Relaxed structures from a DFT study of vanadium (V, which isn't a vacancy) on Ca's site in CaF2 (Fm-3m)

They can include metastable forms and reference structures, such as a clean host or a free molecule. Learned potentials proposed many of the starting structures, and made any amorphous part.

A periodic cell (Ca19F40V, charge -1, net moment 4 μB), relaxed in HSE06:
60
Lattice="-2.7192 5.4383 8.1575 8.1575 5.4383 2.7192 -8.1575 5.4383 -2.7192" pbc="T T T"
F -6.681 6.894 -1.263
Ca -2.721 2.729 0.041
Ca -5.467 5.438 -0.031
Ca -2.721 8.147 0.041
F -1.365 4.113 1.347
F -1.365 6.763 1.347
F -4.091 4.082 1.365
F 1.347 4.105 1.356
F 4.064 4.087 1.375
F -6.807 6.79 1.407
F -4.091 6.793 1.365
F 1.347 6.77 1.356
F 4.064 6.789 1.375
F -1.472 9.416 1.446
F -4.137 9.519 1.354
F 1.477 9.42 1.457
Ca -0.001 2.667 2.669
Ca -2.719 5.438 2.737
Ca 2.695 5.438 2.716
Ca -5.454 8.161 2.711
Ca -0.002 8.208 2.669
Ca -2.684 10.876 2.67
F -1.35 4.053 4.042
F -1.35 6.823 4.042
F 1.34 4.073 4.069
F -4.103 6.817 4.056
F 1.34 6.803 4.069
F 4.02 6.795 4.073
F -9.421 9.431 4.068
F -6.775 9.524 4.071
F -4.065 9.518 4.061
F -1.35 9.533 4.114
F 1.35 9.524 4.126
F -4.065 12.234 4.061
F -1.35 12.219 4.114
F 6.686 6.899 4.166
Ca 0.01 5.438 5.395
Ca -2.709 8.18 5.407
Ca 2.704 8.153 5.43
Ca -5.413 10.877 5.431
Ca -2.709 13.573 5.407
Ca -0.003 10.876 5.462
F 1.382 6.79 6.79
F -4.165 6.887 6.791
F -1.264 6.883 6.787
F -6.737 9.523 6.792
F -4.05 9.528 6.782
F -1.352 9.524 6.812
F 1.359 9.514 6.823
F 4.054 9.498 6.775
F -6.737 12.229 6.793
F -4.05 12.225 6.782
F -1.352 12.229 6.812
F 1.359 12.238 6.823
V -2.716 5.438 7.132
Ca 2.705 10.876 8.145
Ca 0.008 8.152 8.207
Ca -2.719 10.876 8.155
Ca 0.008 13.601 8.207
F 3.993 9.427 9.51

A periodic cell (Ca19F40V, charge -2, net moment 5 μB), relaxed in HSE06:
60
Lattice="-2.7192 5.4383 8.1575 8.1575 5.4383 2.7192 -8.1575 5.4383 -2.7192" pbc="T T T"
F -4.041 6.829 -1.331
F -6.722 6.895 -1.246
Ca -2.737 2.722 0.008
Ca -0.045 5.427 0.033
Ca -5.478 5.452 -0.012
Ca -2.733 8.184 0.057
F -1.42 4.109 1.281
F -4.119 4.096 1.374
F 1.311 4.106 1.366
F 4.021 4.112 1.396
F -6.813 6.793 1.408
F -4.13 6.839 1.375
F -1.405 6.778 1.371
F 1.308 6.772 1.386
F 4.043 6.831 1.368
F -4.146 9.553 1.368
F -1.472 9.431 1.481
F 1.508 9.376 1.576
Ca -0.036 2.685 2.714
Ca -2.783 5.478 2.714
Ca 2.675 5.481 2.712
Ca -5.527 8.206 2.741
Ca -0.013 8.2 2.722
Ca -2.705 10.888 2.687
F -8.531 8.559 3.098
F -1.443 4.125 3.849
F 1.367 4.115 4.021
F -4.121 6.843 4.069
F -1.379 6.825 4.064
F 1.321 6.812 4.11
F 4.006 6.822 4.082
F 6.678 6.897 4.149
F -4.023 9.54 4.069
F -1.341 9.538 4.143
F -1.388 12.183 4.079
F -4.064 12.275 4.081
F 1.333 9.55 4.191
F -6.633 9.646 4.154
Ca -0.039 5.345 5.429
Ca -2.707 8.172 5.425
Ca -2.608 13.635 5.444
Ca 2.68 8.174 5.469
Ca -5.391 10.943 5.471
Ca -0.027 10.936 5.501
F -4.113 6.839 6.788
F 1.366 6.843 6.826
F -1.299 6.894 6.8
F -4.063 9.528 6.767
F -1.372 9.496 6.83
F 4.021 9.535 6.801
F -6.739 9.565 6.812
F -4.073 12.271 6.819
F 1.33 9.543 6.863
F -1.442 12.101 6.9
F 1.381 12.234 6.864
V -2.593 5.302 7.247
Ca -0.075 13.69 8.089
Ca -0.025 8.153 8.212
Ca 2.698 10.894 8.176
F 3.933 9.483 9.54

A periodic cell (Ca19F40V, charge -3, net moment 4 μB), relaxed in HSE06:
60
Lattice="-2.7192 5.4383 8.1575 8.1575 5.4383 2.7192 -8.1575 5.4383 -2.7192" pbc="T T T"
F -4.041 4.096 -1.331
F -6.817 6.88 -1.277
F -4.063 6.855 -1.322
Ca -2.72 2.696 0.002
Ca -5.439 5.439 -0.03
Ca -2.718 8.218 0.035
Ca -0.044 5.437 0.055
F -4.115 4.096 1.34
F -1.426 4.118 1.332
F -6.773 6.746 1.329
F -4.12 6.833 1.346
F 1.268 4.09 1.375
F 3.928 4.128 1.414
F -1.412 6.788 1.391
F 1.286 6.805 1.423
F 4.004 6.823 1.392
F -4.156 9.557 1.378
F -1.521 9.427 1.524
F 1.331 9.478 1.573
Ca -2.786 5.485 2.708
Ca 2.652 5.506 2.717
Ca -5.555 8.183 2.706
Ca -2.738 10.901 2.72
Ca -0.082 2.709 2.826
Ca -0.059 8.178 2.773
F -8.259 8.304 2.862
F -1.479 4.157 3.941
F 1.386 4.149 3.988
F -4.098 6.865 4.02
F -1.403 6.813 4.086
F 1.318 6.841 4.124
F 4.003 6.824 4.093
F -6.557 9.605 4.127
F -4.009 9.556 4.09
F -1.451 12.161 4.098
F -4.118 12.285 4.095
F 6.661 6.924 4.203
F -1.331 9.531 4.174
F 1.347 9.551 4.182
V -9.953 10.745 5.326
Ca -0.052 5.281 5.52
Ca -2.755 8.167 5.452
Ca 2.681 8.186 5.484
Ca -5.417 10.956 5.475
Ca -0.03 10.989 5.497
Ca -2.583 13.73 5.601
F -4.224 6.921 6.697
F 4.015 9.601 6.719
F 1.357 6.858 6.824
F -1.385 6.967 6.772
F -1.384 9.547 6.842
F -4.083 9.552 6.806
F 1.311 9.534 6.858
F -1.417 12.122 6.937
F -4.078 12.196 6.867
F 1.442 12.176 6.862
Ca -0.022 13.688 8.005
Ca -0.039 8.171 8.185
Ca 2.727 10.889 8.208
F 3.759 9.302 9.312

A periodic cell (Ca19F40V, charge -4, net moment 5 μB), relaxed in HSE06:
60
Lattice="-2.7192 5.4383 8.1575 8.1575 5.4383 2.7192 -8.1575 5.4383 -2.7192" pbc="T T T"
F -4.061 6.794 -1.258
F -6.725 6.9 -1.202
Ca -2.535 8.296 -0.115
Ca -2.74 2.741 -0.001
Ca -5.434 5.481 0.023
Ca 0.01 5.398 0.086
F -1.391 4.093 1.31
F -4.071 4.154 1.286
F 1.313 4.081 1.431
F -6.772 6.824 1.425
F -1.349 6.762 1.361
F -4.093 6.916 1.384
F 4.033 6.858 1.407
F 3.934 4.18 1.517
F 1.301 6.742 1.473
F -4.187 9.648 1.453
F -1.593 9.291 1.723
F 1.614 9.306 1.727
Ca -2.742 5.56 2.679
Ca -2.706 10.909 2.708
Ca -0.034 2.704 2.784
Ca 2.684 5.535 2.79
Ca -5.488 8.238 2.773
Ca 0.02 8.195 2.785
F -8.439 8.445 3.024
F -1.448 4.151 3.861
F -4.043 12.239 4.011
F 1.353 4.159 4.05
F -1.342 6.844 4.084
F -4.049 6.925 4.063
F 4.014 6.908 4.108
F -3.991 9.584 4.131
F -1.387 12.18 4.095
F 1.336 6.862 4.184
F 6.695 6.911 4.186
F -6.607 9.677 4.155
F -1.277 9.563 4.262
F 1.376 9.608 4.266
Ca -0.126 5.296 5.513
Ca -2.688 8.194 5.462
Ca -5.377 11.032 5.491
Ca -2.704 13.685 5.478
Ca 2.669 8.215 5.579
Ca 0.003 11.019 5.555
F 4.04 9.697 6.558
F 1.313 6.831 6.84
F -4.116 6.946 6.786
F -1.331 6.929 6.834
F -4.052 9.536 6.803
F -6.698 9.591 6.771
F -1.374 9.502 6.905
F 1.243 9.598 6.869
F -3.94 12.118 6.88
F 1.48 12.246 6.906
F -1.344 12.085 7.005
V -2.732 5.335 7.345
Ca -0.091 13.726 8.085
Ca 2.801 10.765 8.238
Ca 0.034 8.164 8.266
F 3.014 8.447 8.411

A periodic cell (Ca19F40V, charge -5, net moment 4 μB), relaxed in HSE06:
60
Lattice="-2.7192 5.4383 8.1575 8.1575 5.4383 2.7192 -8.1575 5.4383 -2.7192" pbc="T T T"
F -4.089 6.786 -1.239
F -6.74 6.896 -1.186
Ca -2.552 8.347 -0.111
Ca -2.724 2.729 -0.002
Ca -5.426 5.457 0.015
Ca -0.001 5.418 0.087
F -4.071 4.129 1.31
F -1.412 4.119 1.313
F 1.265 4.069 1.43
F -6.734 6.79 1.396
F -1.346 6.754 1.384
F -4.104 6.876 1.4
F 4.033 6.864 1.42
F -4.186 9.615 1.431
F 3.856 4.152 1.475
F 1.295 6.715 1.469
F -1.609 9.246 1.794
F 1.652 9.249 1.765
Ca -2.74 5.559 2.698
Ca -2.702 10.919 2.672
Ca -0.023 2.706 2.838
Ca 2.701 5.545 2.778
Ca -5.511 8.223 2.771
Ca 0.034 8.183 2.804
F -8.232 8.309 2.884
F -1.451 4.136 3.886
F 1.385 4.194 4.027
F -4.023 6.958 4.042
F -4.035 12.228 3.989
F -1.32 6.832 4.093
F 4.026 6.901 4.115
F -3.965 9.605 4.113
F -1.406 12.158 4.088
F 1.38 6.893 4.166
F 6.715 6.957 4.21
F -6.556 9.664 4.165
F -1.236 9.556 4.293
F 1.391 9.619 4.278
Ca -0.12 5.264 5.54
Ca -2.687 8.219 5.451
Ca -5.383 11.091 5.491
Ca 2.662 8.226 5.628
Ca 0.006 11.073 5.558
Ca -2.713 13.765 5.574
F 4.035 9.715 6.59
F 1.265 6.797 6.798
F -4.105 6.996 6.756
F -1.371 6.974 6.825
F -6.67 9.6 6.788
F -4.051 9.58 6.791
F 1.192 9.601 6.846
F -1.392 9.548 6.918
F -3.961 12.162 6.901
F 1.512 12.223 6.93
F -1.371 12.142 6.988
V -2.738 5.323 7.31
Ca -0.091 13.779 8.049
Ca 0.01 8.139 8.251
F 2.861 8.321 8.28
Ca 2.775 10.73 8.286

A periodic cell (Ca19F40V, charge -2, net moment 3 μB), relaxed in HSE06:
60
Lattice="-2.7192 5.4383 8.1575 8.1575 5.4383 2.7192 -8.1575 5.4383 -2.7192" pbc="T T T"
F -6.629 6.908 -1.227
Ca -5.439 5.438 -0.013
Ca -2.72 2.74 0.059
Ca -2.72 8.136 0.06
F -1.364 4.118 1.327
F 1.349 4.11 1.347
F -1.364 6.758 1.327
F 1.349 6.766 1.347
F -4.099 4.08 1.355
F 4.07 4.086 1.383
F -6.817 6.783 1.414
F -4.099 6.795 1.355
F 4.07 6.79 1.383
F -4.145 9.525 1.353
F -1.495 9.407 1.487
F 1.529 9.405 1.493
Ca 0.012 2.649 2.65
Ca 2.697 5.438 2.708
Ca -5.489 8.191 2.692
Ca 0.012 8.227 2.65
Ca -2.69 10.876 2.707
Ca -2.721 5.438 2.862
F -1.28 3.974 3.954
F -4.18 6.892 3.976
F -1.28 6.902 3.954
F 1.339 4.08 4.051
F 1.339 6.796 4.051
F 4.013 6.789 4.072
F -9.402 9.409 4.13
F -6.782 9.528 4.066
F -4.072 9.526 4.054
F -1.353 9.541 4.134
F 1.34 9.531 4.133
F -4.072 12.227 4.054
F -1.353 12.211 4.134
F 6.662 6.907 4.207
Ca -0.108 5.438 5.38
Ca -2.711 8.081 5.397
Ca 2.669 8.123 5.411
Ca -5.4 10.877 5.416
Ca -2.711 13.672 5.398
Ca -0.021 10.876 5.483
F 3.978 9.422 6.695
F 1.375 6.786 6.786
F -1.245 6.906 6.849
F -6.715 9.527 6.789
F -4.047 9.526 6.766
F -1.355 9.521 6.821
F 1.348 9.515 6.828
F -6.715 12.226 6.789
F -4.048 12.228 6.767
F -1.355 12.231 6.821
F 1.348 12.237 6.828
F -4.179 6.907 6.855
V -2.712 5.438 7.062
Ca -2.732 10.876 8.135
Ca 2.814 10.876 8.133
Ca 0.029 8.166 8.21
Ca 0.029 13.586 8.21
F 3.978 9.408 9.575

A periodic cell (Ca19F40V, charge +3), relaxed in DD-RSH-CAM:
60
Lattice="-2.7192 5.4383 8.1575 8.1575 5.4383 2.7192 -8.1575 5.4383 -2.7192" pbc="T T T"
F -6.973 6.017 -1.508
F -4.245 4.074 -1.29
F -4.232 6.832 -1.321
Ca 0 5.44 0.002
Ca -2.756 8.062 -0.006
Ca -2.764 2.82 0.07
Ca -5.341 5.458 0.154
F -0.826 1.579 0.814
F 0.808 9.301 0.842
F -6.804 6.841 1.236
F -1.226 10.303 1.168
F 1.426 3.95 1.35
F 1.452 6.714 1.363
F -1.348 6.929 1.427
F -3.956 9.475 1.356
F -4.054 4.095 1.474
F -1.359 4.163 1.451
F -4.047 6.783 1.45
Ca 2.849 5.409 2.703
Ca -5.438 8.16 2.721
Ca -0.008 2.82 2.759
Ca -2.7 5.47 2.847
Ca 0.069 8.057 2.768
Ca -2.872 10.858 2.816
F -1.395 9.485 3.925
F 1.37 9.51 3.938
F -1.427 12.243 3.913
F 1.447 4.097 4.05
F 1.474 6.783 4.058
F 4.223 6.807 4.091
F -6.92 9.475 4.088
F -4.166 9.534 4.115
F -4.19 12.222 4.106
F -1.324 4.049 4.234
F -4.072 6.841 4.201
F -1.29 6.804 4.245
F -9.659 10.269 4.26
Ca -0.018 10.907 5.313
Ca 0.151 5.422 5.35
Ca 2.722 8.159 5.44
Ca -2.71 8.252 5.404
Ca -2.787 13.499 5.395
Ca -5.565 10.848 5.46
F 1.337 9.534 6.685
F -1.36 9.601 6.709
F 1.328 12.221 6.71
F -1.371 12.366 6.734
F 1.223 6.807 6.79
F -4.143 9.388 6.811
F -4.168 12.153 6.8
F -3.886 6.038 6.93
F 4.069 9.511 6.94
F -1.854 6.997 7.322
F -3.556 14.752 7.306
Ca 2.625 10.896 8.008
Ca 0.048 8.258 8.09
V -2.717 5.438 8.153
Ca 0.036 13.5 8.168
F 1.525 9.513 9.451
F 1.516 12.27 9.483

A periodic cell (Ca19F40V, charge +2, net moment 1 μB), relaxed in DD-RSH-CAM:
60
Lattice="-2.7192 5.4383 8.1575 8.1575 5.4383 2.7192 -8.1575 5.4383 -2.7192" pbc="T T T"
V -8.148 5.444 -2.716
F -6.879 6.187 -1.457
F -4.217 4.092 -1.307
F -4.148 6.851 -1.323
Ca -2.737 2.764 0.047
Ca 0.005 5.443 0.005
Ca -2.701 8.139 0.012
Ca -5.353 5.478 0.11
F -0.87 1.548 0.879
F 0.863 9.36 0.943
F -1.314 10.169 1.212
F -6.791 6.839 1.292
F 1.427 3.961 1.353
F -4.047 4.082 1.448
F -1.349 4.157 1.427
F 1.422 6.734 1.357
F -4.035 6.793 1.423
F -1.345 6.93 1.43
F -4.014 9.482 1.369
Ca 0.013 2.76 2.721
Ca 2.815 5.425 2.703
Ca -5.435 8.161 2.723
Ca -2.699 5.461 2.814
Ca 0.053 8.108 2.758
Ca -2.826 10.845 2.8
F -1.403 12.232 3.937
F 1.419 4.095 4.045
F -1.383 9.474 3.991
F 1.383 9.523 3.965
F 1.452 6.799 4.062
F 4.209 6.8 4.098
F -6.849 9.483 4.079
F -4.13 9.531 4.122
F -4.16 12.238 4.107
F -1.329 4.037 4.176
F -4.08 6.839 4.152
F -1.307 6.791 4.225
F -9.542 10.137 4.243
Ca 0.113 5.407 5.371
Ca -2.723 8.194 5.444
Ca 2.723 8.163 5.445
Ca -0.013 10.898 5.353
Ca -2.761 13.548 5.413
Ca -5.525 10.863 5.463
F 1.333 9.52 6.721
F -1.365 9.592 6.741
F 1.32 12.233 6.741
F -1.367 12.363 6.738
F 1.241 6.8 6.789
F -4.137 9.397 6.813
F -4.131 12.168 6.809
F -3.971 6.164 6.888
F 4.063 9.523 6.926
F -1.816 6.963 7.252
F -3.561 14.782 7.251
Ca 0.022 8.196 8.121
Ca 2.637 10.918 8.054
Ca -0.012 13.584 8.153
F 1.507 9.53 9.475
F 1.442 12.292 9.491

A periodic cell (Ca19F40V, charge +1, net moment 2 μB), relaxed in DD-RSH-CAM:
60
Lattice="-2.7192 5.4383 8.1575 8.1575 5.4383 2.7192 -8.1575 5.4383 -2.7192" pbc="T T T"
V -8.156 5.441 -2.714
F -6.944 6.65 -1.512
F -4.126 4.071 -1.348
F -4.129 6.808 -1.347
Ca -2.711 2.715 0.012
Ca -5.438 5.437 -0.001
Ca 0.001 5.439 0
Ca -2.712 8.163 0.008
F -1.207 9.668 1.211
F 1.219 9.656 1.218
F -6.794 6.802 1.303
F 1.382 4.046 1.353
F -4.07 4.08 1.377
F -1.352 4.052 1.383
F -4.071 6.797 1.379
F -1.351 6.833 1.381
F 1.384 6.826 1.353
F -4.021 9.514 1.363
Ca 0.008 2.718 2.715
Ca -2.719 5.44 2.742
Ca 2.743 5.438 2.723
Ca -5.438 8.16 2.719
Ca 0.013 8.161 2.714
Ca -2.718 10.879 2.72
F 6.944 6.661 3.94
F -1.369 9.509 4.025
F 1.363 9.516 4.027
F -1.369 12.245 4.03
F -1.349 4.071 4.134
F 1.379 4.08 4.072
F -4.08 6.802 4.137
F -1.349 6.807 4.128
F 1.379 6.799 4.072
F 4.133 6.801 4.081
F -6.855 9.514 4.078
F -4.096 9.518 4.086
F -4.096 12.237 4.087
F -9.671 9.67 4.229
Ca 0.002 5.441 5.437
Ca -2.724 8.157 5.444
Ca 2.72 8.157 5.439
Ca -5.46 10.876 5.436
Ca 0.002 10.879 5.416
Ca -2.729 13.598 5.444
F 1.306 6.801 6.797
F -4.099 9.483 6.806
F -1.365 9.49 6.776
F 1.353 9.518 6.781
F 1.353 12.237 6.78
F -4.101 12.264 6.806
F -1.366 12.272 6.778
F -1.505 6.659 6.936
F 4.077 9.516 6.851
F -3.928 6.647 6.95
Ca -0.006 8.154 8.147
Ca 2.718 10.876 8.16
Ca -0.005 13.6 8.151
F 1.409 9.509 9.507
F 1.413 12.246 9.507
F 4.222 9.656 9.659

A periodic cell (Ca19F40V, net moment 3 μB), relaxed in DD-RSH-CAM:
60
Lattice="-2.7192 5.4383 8.1575 8.1575 5.4383 2.7192 -8.1575 5.4383 -2.7192" pbc="T T T"
F -6.645 6.966 -1.203
V 0.001 0.001 0
Ca -2.697 2.688 0.002
Ca 0.001 5.439 0.001
Ca -5.425 5.472 0.001
Ca -2.714 8.152 -0.029
F -1.294 9.574 1.192
F -4.069 4.07 1.333
F 1.305 9.706 1.3
F -1.365 4.064 1.372
F 4.016 4.087 1.376
F 1.336 4.176 1.362
F -6.801 6.802 1.43
F -4.074 6.801 1.372
F -1.354 6.816 1.383
F 4.095 6.808 1.367
F 1.364 6.89 1.355
F -4.047 9.515 1.373
Ca 0.034 2.732 2.733
Ca -2.719 5.432 2.72
Ca 2.723 5.457 2.726
Ca -5.435 8.155 2.736
Ca 0.007 8.197 2.694
Ca -2.69 10.87 2.694
F 6.971 6.741 4.019
F -1.363 9.509 4.027
F 1.361 9.523 4.05
F -1.37 12.233 4.048
F -1.347 4.084 4.111
F 1.378 4.096 4.097
F -4.078 6.794 4.109
F -1.354 6.808 4.131
F 1.363 6.811 4.068
F 4.136 6.794 4.082
F -6.853 9.523 4.077
F -4.08 9.506 4.091
F -9.688 9.575 4.139
F -4.095 12.22 4.062
Ca 2.717 8.161 5.423
Ca -5.441 10.86 5.433
Ca 0.001 10.884 5.439
Ca -2.752 13.585 5.426
Ca -0.027 5.447 5.465
Ca -2.723 8.12 5.465
F 4.084 9.515 6.729
F 1.33 6.802 6.786
F -4.082 9.426 6.804
F -6.812 9.509 6.792
F -1.364 9.5 6.777
F 1.356 9.516 6.787
F -4.054 12.14 6.797
F -6.733 12.229 6.783
F 1.352 12.246 6.826
F -1.352 12.253 6.786
F -4.022 6.611 6.858
F -1.423 6.743 6.967
Ca -0.003 8.165 8.187
Ca 2.708 10.844 8.158
Ca -0.021 13.628 8.158
F 3.928 9.351 9.362

A periodic cell (Ca19F40V, charge -1, net moment 4 μB), relaxed in DD-RSH-CAM:
60
Lattice="-2.7192 5.4383 8.1575 8.1575 5.4383 2.7192 -8.1575 5.4383 -2.7192" pbc="T T T"
F -6.65 6.923 -1.231
Ca -2.722 2.732 0.038
Ca -5.457 5.438 -0.021
Ca -2.722 8.143 0.039
F -1.364 4.116 1.341
F -1.364 6.76 1.341
F -4.142 9.52 1.349
F -4.089 4.079 1.364
F 1.348 4.111 1.352
F 4.066 4.088 1.369
F -6.809 6.79 1.414
F -4.089 6.796 1.364
F 1.348 6.765 1.352
F 4.066 6.788 1.369
F -1.5 9.388 1.477
F 1.507 9.391 1.488
Ca 0 2.676 2.675
Ca -2.717 5.438 2.736
Ca 2.697 5.438 2.71
Ca -5.455 8.164 2.706
Ca -0.001 8.199 2.675
Ca -2.693 10.876 2.678
F -1.345 4.048 4.036
F -4.11 6.823 4.046
F -1.345 6.827 4.037
F 1.342 4.078 4.069
F 1.342 6.798 4.069
F 4.015 6.794 4.068
F -9.427 9.436 4.073
F -6.776 9.524 4.067
F -4.069 9.518 4.061
F -1.351 9.534 4.119
F 1.348 9.524 4.133
F -4.069 12.235 4.061
F -1.351 12.218 4.119
F 6.657 6.927 4.197
Ca 0.011 5.438 5.387
Ca -2.71 8.182 5.398
Ca 2.703 8.15 5.425
Ca -5.413 10.877 5.43
Ca -2.71 13.571 5.398
Ca -0.006 10.876 5.463
F 1.381 6.79 6.786
F -4.159 6.881 6.795
F -1.269 6.878 6.792
F -6.731 9.523 6.788
F -4.048 9.528 6.777
F -1.353 9.523 6.81
F 1.358 9.515 6.821
F 4.047 9.491 6.765
F -6.731 12.23 6.789
F -4.048 12.225 6.777
F -1.354 12.23 6.81
F 1.358 12.237 6.821
V -2.715 5.438 7.11
Ca 2.703 10.876 8.133
Ca 0.01 8.156 8.204
Ca -2.72 10.876 8.152
Ca 0.01 13.596 8.204
F 3.998 9.434 9.514

A periodic cell (Ca19F40V, charge -2, net moment 5 μB), relaxed in DD-RSH-CAM:
60
Lattice="-2.7192 5.4383 8.1575 8.1575 5.4383 2.7192 -8.1575 5.4383 -2.7192" pbc="T T T"
F -4.033 6.832 -1.332
F -6.693 6.912 -1.214
Ca -2.739 2.732 0.007
Ca -5.466 5.449 -0.002
Ca -0.042 5.429 0.026
Ca -2.732 8.183 0.054
F -1.421 4.116 1.268
F -4.117 4.095 1.375
F 1.302 4.1 1.363
F 4.005 4.112 1.394
F 1.304 6.748 1.388
F -6.812 6.793 1.417
F -4.126 6.835 1.374
F -1.408 6.772 1.362
F 4.048 6.826 1.369
F -4.15 9.551 1.365
F -1.497 9.405 1.51
F 1.576 9.31 1.642
Ca -0.03 2.688 2.72
Ca -2.776 5.477 2.714
Ca 2.67 5.475 2.71
Ca -5.529 8.206 2.737
Ca -0.011 8.19 2.726
Ca -2.706 10.887 2.69
F -8.538 8.571 3.101
F -1.439 4.117 3.837
F 1.367 4.117 4.024
F -4.122 6.847 4.059
F -1.377 6.827 4.054
F 1.319 6.807 4.112
F 3.999 6.82 4.079
F -4.021 9.545 4.064
F -1.338 9.538 4.147
F -1.388 12.181 4.082
F -4.062 12.274 4.078
F 6.653 6.924 4.171
F -6.628 9.642 4.151
F 1.331 9.552 4.214
Ca -0.033 5.338 5.416
Ca -2.7 8.186 5.411
Ca -2.597 13.625 5.43
Ca 2.675 8.174 5.469
Ca -5.395 10.943 5.468
Ca -0.029 10.938 5.501
F -4.121 6.846 6.763
F 1.372 6.843 6.826
F -1.306 6.912 6.787
F -4.053 9.53 6.756
F -1.37 9.508 6.828
F 4.017 9.533 6.789
F -6.715 9.569 6.812
F -4.071 12.268 6.809
F 1.327 9.543 6.87
F -1.439 12.107 6.899
F 1.38 12.233 6.862
V -2.656 5.365 7.251
Ca -0.059 13.672 8.091
Ca -0.029 8.152 8.209
Ca 2.689 10.887 8.161
F 3.908 9.494 9.531

A periodic cell (Ca19F40V, charge -3, net moment 4 μB), relaxed in DD-RSH-CAM:
60
Lattice="-2.7192 5.4383 8.1575 8.1575 5.4383 2.7192 -8.1575 5.4383 -2.7192" pbc="T T T"
F -4.028 4.088 -1.324
F -6.815 6.873 -1.282
F -4.056 6.862 -1.309
Ca -2.722 2.705 0.001
Ca -5.426 5.437 -0.023
Ca -2.716 8.205 0.033
Ca -0.036 5.439 0.052
F -4.112 4.097 1.331
F -1.425 4.125 1.327
F -6.766 6.749 1.324
F -4.116 6.827 1.346
F 1.265 4.085 1.381
F 3.912 4.138 1.42
F -1.409 6.785 1.393
F 1.285 6.806 1.428
F 3.991 6.826 1.382
F -4.164 9.554 1.38
F -1.551 9.41 1.548
F 1.321 9.504 1.608
Ca -2.774 5.484 2.711
Ca 2.65 5.507 2.718
Ca -5.554 8.181 2.701
Ca -2.746 10.901 2.731
Ca -0.08 2.712 2.836
Ca -0.061 8.177 2.775
F -8.244 8.302 2.853
F -1.472 4.144 3.935
F 1.381 4.155 3.992
F -4.094 6.872 4.008
F -1.397 6.81 4.091
F 1.315 6.838 4.127
F 3.998 6.823 4.09
F -6.544 9.597 4.116
F -4.002 9.562 4.097
F -1.444 12.157 4.102
F -4.11 12.285 4.094
F 6.645 6.939 4.221
F -1.326 9.527 4.181
F 1.354 9.551 4.2
V -9.952 10.803 5.384
Ca -0.045 5.273 5.518
Ca -2.753 8.169 5.456
Ca 2.684 8.19 5.484
Ca -5.427 10.952 5.48
Ca -0.028 10.989 5.494
Ca -2.599 13.7 5.581
F -4.253 6.936 6.677
F 4.015 9.61 6.688
F 1.375 6.867 6.817
F -1.387 6.998 6.798
F -4.073 9.547 6.807
F -1.372 9.562 6.847
F 1.312 9.54 6.864
F -1.405 12.125 6.931
F -4.074 12.168 6.868
F 1.442 12.18 6.858
Ca -0.011 13.683 7.99
Ca -0.022 8.181 8.185
Ca 2.727 10.886 8.188
F 3.684 9.218 9.224

A periodic cell (Ca19F40V, charge -4, net moment 5 μB), relaxed in DD-RSH-CAM:
60
Lattice="-2.7192 5.4383 8.1575 8.1575 5.4383 2.7192 -8.1575 5.4383 -2.7192" pbc="T T T"
F -4.051 6.796 -1.264
F -6.717 6.91 -1.187
Ca -2.559 8.277 -0.104
Ca -2.74 2.745 -0.004
Ca -5.425 5.475 0.019
Ca 0.01 5.401 0.074
F -1.392 4.091 1.293
F -4.06 4.157 1.273
F -1.36 6.734 1.349
F 1.297 4.071 1.426
F -6.779 6.825 1.43
F -4.098 6.907 1.371
F 4.032 6.854 1.397
F -4.214 9.649 1.449
F 3.91 4.161 1.503
F 1.287 6.709 1.481
F -1.675 9.208 1.8
F 1.699 9.215 1.804
Ca -2.741 5.554 2.688
Ca -2.716 10.91 2.699
Ca -0.032 2.708 2.788
Ca 2.684 5.526 2.783
Ca -5.488 8.239 2.763
Ca 0.018 8.179 2.781
F -8.455 8.465 3.038
F -1.443 4.135 3.845
F 1.337 4.159 4.05
F -4.052 6.945 4.039
F -4.04 12.255 4.015
F -1.33 6.846 4.072
F 4.006 6.908 4.105
F -3.979 9.603 4.126
F -6.586 9.671 4.134
F -1.398 12.185 4.111
F 1.332 6.848 4.188
F 6.69 6.93 4.206
F -1.261 9.571 4.276
F 1.38 9.614 4.286
Ca -2.687 8.213 5.437
Ca -0.121 5.289 5.506
Ca -5.381 11.033 5.484
Ca -2.704 13.69 5.475
Ca 2.663 8.214 5.569
Ca 0.005 11.016 5.558
F 4.015 9.698 6.532
F 1.318 6.838 6.838
F -4.1 6.98 6.775
F -1.345 6.964 6.822
F -4.043 9.549 6.786
F -6.671 9.588 6.761
F -1.368 9.512 6.904
F 1.247 9.596 6.881
F -3.941 12.122 6.868
F 1.483 12.242 6.903
F -1.33 12.089 7.008
V -2.736 5.45 7.387
Ca -0.063 13.713 8.094
Ca 2.796 10.754 8.228
Ca 0.033 8.164 8.263
F 3.04 8.47 8.428
